Relaxed structures: Ge2SnTe4

In Ge2SnTe4, one Ge atom in 10 was replaced by Sb or Bi. All runs used one cell of 35 atoms, in which the atoms and the lattice relaxed.

Ge2SnTe4 (P-1), relaxed in PBEsol:
{"group": "P-1", "cell": {"a": 4.022, "b": 7.068, "c": 8.201, "alpha": 115.26, "beta": 104.18, "gamma": 90.23}, "sites": [["Ge", "2i", 0.2483, 0.2764, 0.4976], ["Sn", "1a", 0, 0, 0], ["Te", "2i", 0.127, 0.4733, 0.2568], ["Te", "2i", 0.3694, 0.0451, 0.7368]]}

Ge2SnTe4 (P-1), relaxed in r2SCAN:
{"group": "P-1", "cell": {"a": 4.106, "b": 7.254, "c": 8.243, "alpha": 64.46, "beta": 75.61, "gamma": 89.89}, "sites": [["Ge", "2i", 0.2534, 0.2849, 0.4938], ["Sn", "1a", 0, 0, 0], ["Te", "2i", 0.1298, 0.4672, 0.7421], ["Te", "2i", 0.3692, 0.0372, 0.2602]]}

Sb substituting for Ge in Ge2SnTe4 (P-1), 1 in 10, relaxed in PBEsol:
35
Lattice="7.9901 6.0832 0.0451 -4.8314 6.0849 -6.4134 -3.1488 8.0962 6.3433" pbc="T T T"
Te 0.907 10.144 -6.113
Ge -1.74 10.172 -4.667
Sb -1.623 6.1 -4.641
Te 3.719 8.104 -3.356
Te -4.261 10.133 -3.383
Te 3.696 12.169 -3.323
Te -0.56 12.162 -3.056
Te -0.541 8.247 -2.945
Ge -3.124 8.132 -1.75
Ge -3.086 12.148 -1.811
Ge 4.856 10.101 -1.731
Te -5.737 12.137 -0.395
Te 2.225 6.082 -0.259
Te 2.251 10.094 -0.274
Te 2.241 14.184 -0.278
Sn 0.045 12.108 -0.045
Sn 0.018 16.247 -0.025
Sn -0.038 4.08 0.055
Sn -0.015 8.094 0.075
Te -2.136 14.181 0.162
Te -2.252 6.087 0.255
Te 5.736 8.108 0.298
Te -2.232 10.141 0.265
Ge -4.887 10.074 1.698
Ge 3.124 8.104 1.781
Ge 3.111 12.139 1.756
Te 0.587 8.101 3.039
Te 0.57 12.153 2.978
Te -3.746 8.079 3.308
Te 4.263 10.136 3.366
Te -3.697 12.029 3.389
Ge 1.729 10.165 4.596
Ge 1.709 14.17 4.593
Te -0.931 10.18 6.024
Sn 4.83 14.187 6.373

Sb substituting for Ge in Ge2SnTe4 (P-1), 1 in 10, relaxed in r2SCAN:
35
Lattice="8.0325 6.1952 -0.0122 -4.8016 6.1853 -6.5166 -3.2185 8.2537 6.5351" pbc="T T T"
Sb -1.557 6.201 -4.706
Ge -1.668 10.363 -4.686
Te 3.8 8.243 -3.5
Te 3.785 12.385 -3.471
Te -4.222 10.319 -3.449
Te -0.566 12.389 -3.059
Te -0.544 8.364 -2.968
Ge 4.867 10.272 -1.853
Ge -3.129 12.38 -1.861
Ge -3.152 8.276 -1.804
Te -5.821 12.382 -0.295
Te 2.187 6.183 -0.227
Te 2.218 10.283 -0.241
Te 2.216 14.447 -0.246
Sn 8.008 6.208 -0.024
Sn 0.044 12.332 -0.022
Sn 0.023 16.539 0.01
Sn -0.038 4.148 0.07
Sn -0.011 8.234 0.09
Te 5.798 8.263 0.233
Te -2.12 14.435 0.193
Te -2.214 18.568 0.238
Te -2.214 6.193 0.258
Te -2.195 10.309 0.254
Ge 3.156 12.366 1.837
Ge 3.159 8.272 1.86
Ge -4.878 10.253 1.851
Te 0.579 12.381 3.023
Te 0.589 8.266 3.07
Te -3.818 8.228 3.473
Te 4.228 10.326 3.468
Te -3.77 12.27 3.558
Ge 1.669 10.364 4.659
Ge 1.652 14.425 4.652
Te -1.036 10.363 6.245

Bi substituting for Ge in Ge2SnTe4 (P-1), 1 in 10, relaxed in PBEsol:
35
Lattice="7.97 6.1042 0.026 -4.8057 6.1084 -6.4288 -3.1557 8.1235 6.3726" pbc="T T T"
Sn -4.802 6.112 -6.404
Te 0.904 10.179 -6.154
Ge -1.718 10.235 -4.689
Bi -1.556 6.129 -4.629
Te 3.703 8.125 -3.386
Te -4.245 10.168 -3.398
Te 3.645 12.206 -3.318
Te -0.543 12.227 -3.077
Te -0.504 8.37 -2.903
Ge -3.111 8.173 -1.762
Ge 4.844 10.119 -1.766
Ge -3.07 12.189 -1.838
Te -5.719 12.169 -0.416
Te 2.198 6.112 -0.261
Te 2.242 10.11 -0.27
Te 2.217 14.231 -0.29
Sn 0.051 12.135 -0.054
Sn 0.033 16.32 -0.026
Sn -0.043 4.091 0.061
Sn -0.034 8.129 0.098
Te -2.09 14.237 0.09
Te -2.25 6.105 0.242
Te 5.708 8.128 0.285
Te -2.244 10.186 0.275
Ge -4.877 10.067 1.726
Ge 3.114 8.148 1.788
Ge 3.101 12.182 1.754
Te 0.552 12.201 2.964
Te 0.573 8.129 3.052
Te -3.751 8.083 3.337
Te 4.246 10.181 3.36
Te -3.675 11.984 3.451
Ge 1.708 10.217 4.587
Ge 1.691 14.212 4.603
Te -0.955 10.234 6.023

Bi substituting for Ge in Ge2SnTe4 (P-1), 1 in 10, relaxed in r2SCAN:
35
Lattice="8.0123 6.2171 -0.0441 -4.7647 6.2088 -6.535 -3.2388 8.2864 6.5881" pbc="T T T"
Sn 3.234 12.443 -6.546
Bi -1.468 6.226 -4.717
Ge -1.655 10.437 -4.692
Te -4.208 10.359 -3.46
Te 3.753 12.424 -3.487
Te -0.56 12.457 -3.074
Te -0.505 8.479 -2.929
Ge 4.865 10.288 -1.915
Ge -3.124 12.433 -1.883
Ge -3.131 8.316 -1.826
Te -5.812 12.435 -0.312
Te 2.153 6.211 -0.224
Te 2.203 10.303 -0.23
Te 2.195 14.5 -0.247
Sn 0.046 12.362 -0.024
Sn 0.042 16.62 0.015
Sn -0.049 4.16 0.068
Sn -0.032 8.272 0.105
Te -2.074 14.498 0.134
Te 5.774 8.285 0.213
Te -2.214 18.638 0.238
Te -2.201 6.215 0.254
Te -2.198 10.355 0.272
Ge 3.131 12.409 1.847
Ge 3.13 8.323 1.872
Ge -4.873 10.236 1.908
Te 0.554 12.435 3.022
Te 0.554 16.546 3.04
Te 0.564 8.306 3.081
Te -3.83 8.231 3.523
Te 4.2 10.37 3.47
Te -3.756 12.232 3.648
Ge 1.64 10.418 4.659
Ge 1.636 14.466 4.676
Te -1.07 10.418 6.273
